Magnetic moments of Ba3ScCoO6 (R-3c)

The starting structure is that of Sr3ScNiO6 (R-3c), with Ni replaced by Co, and Sr replaced by Ba.

Method
VASP relaxed the atoms and the lattice in PBE+U, with PBE PAW potentials (O, Sc_sv, Co, Ba_sv_GW), a 520 eV cutoff, Gaussian smearing of 0.05 eV, U = 3.32 eV on Co d and 3×3×3 k-points along the computed cell's own vectors. r2SCAN was run once at that geometry, with no U, from the same starting spins. The spins are collinear and spin–orbit coupling is left out, so no moment has an orbital part. An atom's moment is the part within a sphere round it, so the atoms' moments needn't add up to the cell's.

Computing times, on virtual CPUs of a shared Intel Xeon server
Method | k-points | Work | Runs | Total CPU time
PBE+U (VASP) | 3×3×3 | 1 cell of 22 atoms, relaxed | 9 | 88 min
r2SCAN (VASP) | 3×3×3 | 1 cell of 22 atoms, fixed geometry | 1 | 21 min
A total includes any relaxation, mostly from another method's geometry, and further runs for band edges, spin states, other properties or references, whose cells and meshes can differ.

The PBE+U formation energy is against the pure elements, each relaxed by the same method but with no U on Co. It includes the fitted corrections of Wang et al. (2021) that the Materials Project uses: −0.687 eV for each O and −1.638 eV for each Co. In a test on known compounds, such values lay typically 0.05 eV per atom from measured enthalpies, and over 0.18 in one case of ten. It doesn't show whether the crystal is stable against other compounds.

Structure
The crystal is trigonal (R-3c). Its 22-atom cell in JSON:
{"lattice_angstrom": [[5.1087, 2.9495, 3.6802], [-5.1087, 2.9495, 3.6802], [0.0, -5.899, 3.6802]], "species": ["O", "O", "O", "O", "O", "O", "O", "O", "O", "O", "O", "O", "Sc", "Sc", "Co", "Co", "Ba", "Ba", "Ba", "Ba", "Ba", "Ba"], "fractional": [[0.2741, 0.0975, 0.9718], [0.0975, 0.9718, 0.2741], [0.9718, 0.2741, 0.0975], [0.5282, 0.4025, 0.2259], [0.4025, 0.2259, 0.5282], [0.2259, 0.5282, 0.4025], [0.7259, 0.9025, 0.0282], [0.9025, 0.0282, 0.7259], [0.0282, 0.7259, 0.9025], [0.4718, 0.5975, 0.7741], [0.7741, 0.4718, 0.5975], [0.5975, 0.7741, 0.4718], [0.25, 0.25, 0.25], [0.75, 0.75, 0.75], [0.0, 0.0, 0.0], [0.5, 0.5, 0.5], [0.8841, 0.6159, 0.25], [0.25, 0.8841, 0.6159], [0.75, 0.1159, 0.3841], [0.1159, 0.3841, 0.75], [0.6159, 0.25, 0.8841], [0.3841, 0.75, 0.1159]]}

Spin moments in μB, in the same order of atoms:
PBE+U: 0.00 0.00 0.00 0.00 0.00 0.00 0.00 0.00 0.00 0.00 0.00 0.00 0.00 0.00 0.00 0.00 0.00 0.00 0.00 0.00 0.00 0.00
r2SCAN: 0.00 0.00 0.00 0.00 0.00 0.00 0.00 0.00 0.00 0.00 0.00 0.00 0.00 0.00 0.00 0.00 0.00 0.00 0.00 0.00 0.00 0.00

Results
Property | Method and value
Net spin moment of the 22-atom cell | PBE+U gives 0.00 μB, r2SCAN gives 0.01 μB
Formation energy | PBE+U gives −2.884 eV/atom
Volume | PBE+U gives 15.12 Å³ per atom

In PBE+U the state given has no atom with a moment of 0.1 μB or more, and a gap at the computed k-points. Its spins started with sizes of 0.6 μB on Co. The crystal was first relaxed from a start with parallel spins, and one other pattern of signs was then tried at that geometry. That ended with much the same moments as the first. An order that wasn't tried may lie lower. The same was done from high starting moments on Co, which ended 42 meV per atom higher, with up to 3.0 μB on Co. The relaxation kept the symmetry of the atoms and their starting spins. Any distortions of under 0.02 Å were then averaged out.